Relaxed structures: HfZr4TiN6

Biaxial strain was applied to HfZr4TiN6 in the (100) plane. Positive strain is tensile. Indices refer to the conventional cell of the ordered crystal (Cm). The atoms and the rest of the lattice relaxed, so that the only stress is the imposed one.

HfZr4TiN6 (Cm), relaxed in PBE:
{"group": "Cm", "cell": {"a": 12.159, "b": 3.153, "c": 7.7, "beta": 108.3}, "sites": [["Hf", "2a", 0.3079, 0.5, 0.8661], ["N", "2a", 0.1626, 0.5, 0.3285], ["N", "2a", 0.1684, 0, 0.8347], ["N", "2a", 0.3335, 0, 0.6698], ["N", "2a", 0.3377, 0.5, 0.1673], ["N", "2a", 0.4985, 0, 0.4931], ["N", "2a", 0.4993, 0.5, 0.0063], ["Ti", "2a", 0.472, 0, 0.1936], ["Zr", "2a", 0.0278, 0.5, 0.8077], ["Zr", "2a", 0.1368, 0, 0.5235], ["Zr", "2a", 0.194, 0, 0.1394], ["Zr", "2a", 0.3615, 0.5, 0.4699]]}

HfZr4TiN6 (Cm), -1.2% biaxial strain in the (100) plane, relaxed in PBE:
{"group": "Cm", "cell": {"a": 12.255, "b": 3.116, "c": 7.608, "beta": 107.89}, "sites": [["Hf", "2a", 0.3078, 0.5, 0.8655], ["N", "2a", 0.1631, 0.5, 0.3289], ["N", "2a", 0.1682, 0, 0.8344], ["N", "2a", 0.3337, 0, 0.6698], ["N", "2a", 0.3375, 0.5, 0.1671], ["N", "2a", 0.4986, 0, 0.4927], ["N", "2a", 0.4991, 0.5, 0.0075], ["Ti", "2a", 0.4716, 0, 0.1931], ["Zr", "2a", 0.0277, 0.5, 0.8081], ["Zr", "2a", 0.1367, 0, 0.5235], ["Zr", "2a", 0.1941, 0, 0.1395], ["Zr", "2a", 0.3619, 0.5, 0.47]]}

HfZr4TiN6 (Cm), -2.4% biaxial strain in the (100) plane, relaxed in PBE:
{"group": "Cm", "cell": {"a": 12.368, "b": 3.078, "c": 7.515, "beta": 107.51}, "sites": [["Hf", "2a", 0.3076, 0.5, 0.8649], ["N", "2a", 0.1637, 0.5, 0.3294], ["N", "2a", 0.168, 0, 0.834], ["N", "2a", 0.3339, 0, 0.6698], ["N", "2a", 0.3373, 0.5, 0.1669], ["N", "2a", 0.4987, 0, 0.4923], ["N", "2a", 0.499, 0.5, 0.0086], ["Ti", "2a", 0.471, 0, 0.1926], ["Zr", "2a", 0.0276, 0.5, 0.8085], ["Zr", "2a", 0.1364, 0, 0.5234], ["Zr", "2a", 0.1943, 0, 0.1395], ["Zr", "2a", 0.3624, 0.5, 0.4701]]}

HfZr4TiN6 (Cm), -3.6% biaxial strain in the (100) plane, relaxed in PBE:
{"group": "Cm", "cell": {"a": 12.494, "b": 3.04, "c": 7.423, "beta": 107.15}, "sites": [["Hf", "2a", 0.3072, 0.5, 0.8642], ["N", "2a", 0.1645, 0.5, 0.3301], ["N", "2a", 0.1678, 0, 0.8336], ["N", "2a", 0.3341, 0, 0.6697], ["N", "2a", 0.3372, 0.5, 0.1666], ["N", "2a", 0.4988, 0, 0.4917], ["N", "2a", 0.4989, 0.5, 0.0099], ["Ti", "2a", 0.47, 0, 0.192], ["Zr", "2a", 0.0277, 0.5, 0.809], ["Zr", "2a", 0.1359, 0, 0.5232], ["Zr", "2a", 0.1948, 0, 0.1397], ["Zr", "2a", 0.3631, 0.5, 0.4704]]}

HfZr4TiN6 (Cm), -3.6% biaxial strain in the (100) plane, relaxed in r2SCAN:
{"group": "Cm", "cell": {"a": 12.465, "b": 3.031, "c": 7.405, "beta": 107.21}, "sites": [["Hf", "2a", 0.3072, 0.5, 0.8643], ["N", "2a", 0.1645, 0.5, 0.3301], ["N", "2a", 0.1682, 0, 0.8338], ["N", "2a", 0.334, 0, 0.6704], ["N", "2a", 0.3372, 0.5, 0.1664], ["N", "2a", 0.4988, 0.5, 0.0099], ["N", "2a", 0.4988, 0, 0.4914], ["Ti", "2a", 0.4698, 0, 0.1916], ["Zr", "2a", 0.0277, 0.5, 0.8089], ["Zr", "2a", 0.1359, 0, 0.5232], ["Zr", "2a", 0.1948, 0, 0.1396], ["Zr", "2a", 0.3631, 0.5, 0.4704]]}

HfZr4TiN6 (Cm), -3.6% biaxial strain in the (100) plane, other dimensions held, relaxed in PBE:
{"group": "Cm", "cell": {"a": 12.117, "b": 3.04, "c": 7.423, "beta": 107.68}, "sites": [["Hf", "2a", 0.3077, 0.5, 0.8652], ["N", "2a", 0.163, 0.5, 0.3286], ["N", "2a", 0.1679, 0, 0.8338], ["N", "2a", 0.3334, 0, 0.6693], ["N", "2a", 0.3381, 0.5, 0.1674], ["N", "2a", 0.4985, 0, 0.4922], ["N", "2a", 0.4994, 0.5, 0.0092], ["Ti", "2a", 0.4718, 0, 0.1936], ["Zr", "2a", 0.0274, 0.5, 0.808], ["Zr", "2a", 0.1366, 0, 0.5238], ["Zr", "2a", 0.1945, 0, 0.1391], ["Zr", "2a", 0.3617, 0.5, 0.4699]]}
